Relaxed structures: GaAl3P4

The amount of C in GaAl3P4 was varied, by putting it in place of one P atom (site 2 of 4) in cells of 32 and 16 atoms. In each cell the atoms and the lattice relaxed.

GaAl3P4 (Cc), relaxed in LDA (GPAW):
{"group": "Cc", "cell": {"a": 13.319, "b": 7.689, "c": 6.659, "beta": 109.48}, "sites": [["Al", "4a", 0.1252, 0.1249, 0.4999], ["Al", "4a", 0.3748, 0.1248, 0], ["Al", "4a", 0.3749, 0.3749, 0.5], ["Ga", "4a", 0.1251, 0.3752, 0.0001], ["P", "4a", 0.0621, 0.3741, 0.6243], ["P", "4a", 0.0623, 0.1243, 0.1252], ["P", "4a", 0.3126, 0.125, 0.6251], ["P", "4a", 0.3131, 0.375, 0.1255]]}

C substituting for P (site 2 of 4) in GaAl3P4 (Cc), 6.25% C, relaxed in r2SCAN (VASP):
32
Lattice="0.0029 -7.644 -0.0011 -6.6181 3.8245 0.0006 -2.2068 3.8211 -12.5394" pbc="T T T"
Al -3.865 -2.863 -12.506
Al -3.583 0.954 -12.424
Ga -7.307 3.111 -12.431
Al -7.306 6.447 -12.425
P -4.978 -0.926 -11.775
P -8.244 0.953 -11.776
P -4.973 2.839 -11.771
C -8.283 4.796 -11.766
Ga -8.273 4.779 -9.746
Al -1.667 -2.869 -9.44
Al -4.957 -0.971 -9.441
Al -4.958 2.882 -9.438
P -2.735 -0.919 -8.666
P -2.735 2.824 -8.664
P -6.115 4.777 -8.664
P -6.064 0.955 -8.631
Ga -2.752 -0.945 -6.307
Al -6.068 0.955 -6.288
Al -2.75 2.863 -6.304
Al -6.075 4.78 -6.306
P -3.858 -2.865 -5.46
P -7.165 -0.955 -5.479
P -3.86 0.959 -5.482
P -7.166 2.869 -5.481
Al -3.852 -2.867 -3.052
Al -7.164 -0.942 -3.125
Ga -3.87 0.955 -3.129
Al -7.165 2.856 -3.127
P -1.626 -2.868 -2.27
P -4.972 -0.936 -2.275
P -1.652 0.954 -2.332
P -4.975 2.846 -2.273

C substituting for P (site 2 of 4) in GaAl3P4 (Cc), 6.25% C, relaxed in PBEsol (VASP):
32
Lattice="0.0017 -7.634 -0.0017 -6.6103 3.8184 0 -2.2055 3.8148 -12.5289" pbc="T T T"
Al -3.862 -2.862 -12.489
Al -3.574 0.951 -12.407
Ga -7.302 3.11 -12.418
Al -7.303 6.43 -12.409
P -4.979 -0.919 -11.774
P -8.226 0.953 -11.777
P -4.978 2.827 -11.77
C -8.27 4.779 -11.75
Ga -8.265 4.766 -9.744
Al -1.67 -2.867 -9.437
Al -4.953 -0.973 -9.437
Al -4.951 2.879 -9.436
P -2.731 -0.912 -8.658
P -2.728 2.808 -8.663
P -6.12 4.769 -8.662
P -6.059 0.953 -8.627
Ga -2.749 -0.943 -6.306
Al -6.061 0.954 -6.286
Al -2.749 2.859 -6.303
Al -6.067 4.773 -6.305
P -3.853 -2.857 -5.457
P -7.159 -0.955 -5.474
P -3.854 0.954 -5.472
P -7.163 2.865 -5.477
Al -7.156 -0.941 -3.121
Ga -3.866 0.952 -3.125
Al -7.156 2.851 -3.124
Al -3.85 -2.863 -3.048
P -1.626 -2.863 -2.259
P -4.966 -0.932 -2.265
P -1.654 0.952 -2.325
P -4.967 2.837 -2.266

C substituting for P (site 2 of 4) in GaAl3P4 (Cc), 6.25% C, relaxed in LDA (GPAW):
32
Lattice="0.0017 -7.5974 -0.0016 -6.5773 3.8002 0.0009 -2.1927 3.7967 -12.4702" pbc="T T T"
Al -3.842 -2.845 -12.431
Al -3.553 0.947 -12.352
Ga -7.261 3.088 -12.36
Al -7.265 6.399 -12.351
P -4.953 -0.913 -11.718
P -8.188 0.942 -11.717
P -4.943 2.814 -11.712
C -8.233 4.767 -11.706
Ga -8.223 4.747 -9.69
Al -1.659 -2.854 -9.394
Al -4.929 -0.967 -9.395
Al -4.926 2.865 -9.391
P -2.72 -0.915 -8.625
P -6.027 0.949 -8.588
P -2.718 2.805 -8.617
P -6.079 4.746 -8.616
Ga -2.734 -0.942 -6.274
Al -6.032 0.949 -6.258
Al -2.732 2.848 -6.272
Al -6.035 4.751 -6.272
P -3.839 0.958 -5.455
P -3.837 -2.852 -5.424
P -7.122 -0.95 -5.449
P -7.116 2.851 -5.446
Al -7.121 -0.937 -3.108
Ga -3.848 0.95 -3.11
Al -7.121 2.836 -3.106
Al -3.828 -2.852 -3.033
P -1.617 -2.851 -2.25
P -4.945 -0.938 -2.26
P -1.638 0.948 -2.312
P -4.947 2.834 -2.249

C substituting for P (site 2 of 4) in GaAl3P4 (Cc), 12.5% C, relaxed in r2SCAN (VASP):
16
Lattice="2.1771 -0.0023 -6.2023 0.0056 -7.5746 -0.0008 -6.5399 3.7921 -0.0016" pbc="T T T"
Al 0.526 0.951 -6.197
Al 0.817 -2.844 -6.095
Ga -2.858 -0.698 -6.119
Al -2.859 2.596 -6.113
P -0.559 -4.7 -5.451
P -3.783 -2.841 -5.428
P -0.556 -0.979 -5.448
C -3.823 0.966 -5.448
Ga -3.834 0.948 -3.433
Al -0.532 -4.738 -3.12
Al -3.823 -2.841 -3.053
Al -0.534 -0.946 -3.117
P -1.685 0.945 -2.358
P -1.606 -2.842 -2.26
P -4.882 -0.884 -2.304
P -4.884 2.775 -2.301

C substituting for P (site 2 of 4) in GaAl3P4 (Cc), 12.5% C, relaxed in PBEsol (VASP):
16
Lattice="2.1709 0.0006 -6.1908 -0.0022 -7.5666 0 -6.5277 3.7814 -0.0056" pbc="T T T"
Al 0.525 0.952 -6.179
Al 0.819 -2.838 -6.08
Ga -2.861 -0.695 -6.11
Al -2.862 2.585 -6.102
P -0.572 -4.684 -5.45
P -3.773 -2.835 -5.428
P -0.567 -0.983 -5.448
C -3.815 0.952 -5.433
Ga -3.832 0.939 -3.433
Al -0.537 -4.737 -3.116
Al -3.829 -2.842 -3.053
Al -0.533 -0.943 -3.115
P -1.694 0.943 -2.355
P -1.61 -2.839 -2.253
P -4.875 -0.878 -2.296
P -4.869 2.76 -2.298

C substituting for P (site 2 of 4) in GaAl3P4 (Cc), 12.5% C, relaxed in LDA (GPAW):
16
Lattice="2.1622 -0.0026 -6.1666 0.004 -7.5274 -0.0017 -6.4971 3.7672 -0.002" pbc="T T T"
Al 0.527 -6.58 -6.156
Al 0.818 -2.826 -6.06
Ga -2.841 -0.699 -6.085
Al -2.846 2.574 -6.075
P -0.562 -4.662 -5.429
P -3.754 -2.829 -5.4
P -0.552 -0.98 -5.422
C -3.8 0.961 -5.422
Ga -3.811 0.942 -3.411
Al -0.531 -4.708 -3.109
Al -0.529 -0.939 -3.103
Al -3.803 -2.826 -3.04
P -4.852 -0.881 -2.291
P -1.674 0.939 -2.339
P -4.851 2.758 -2.279
P -1.598 -2.824 -2.245
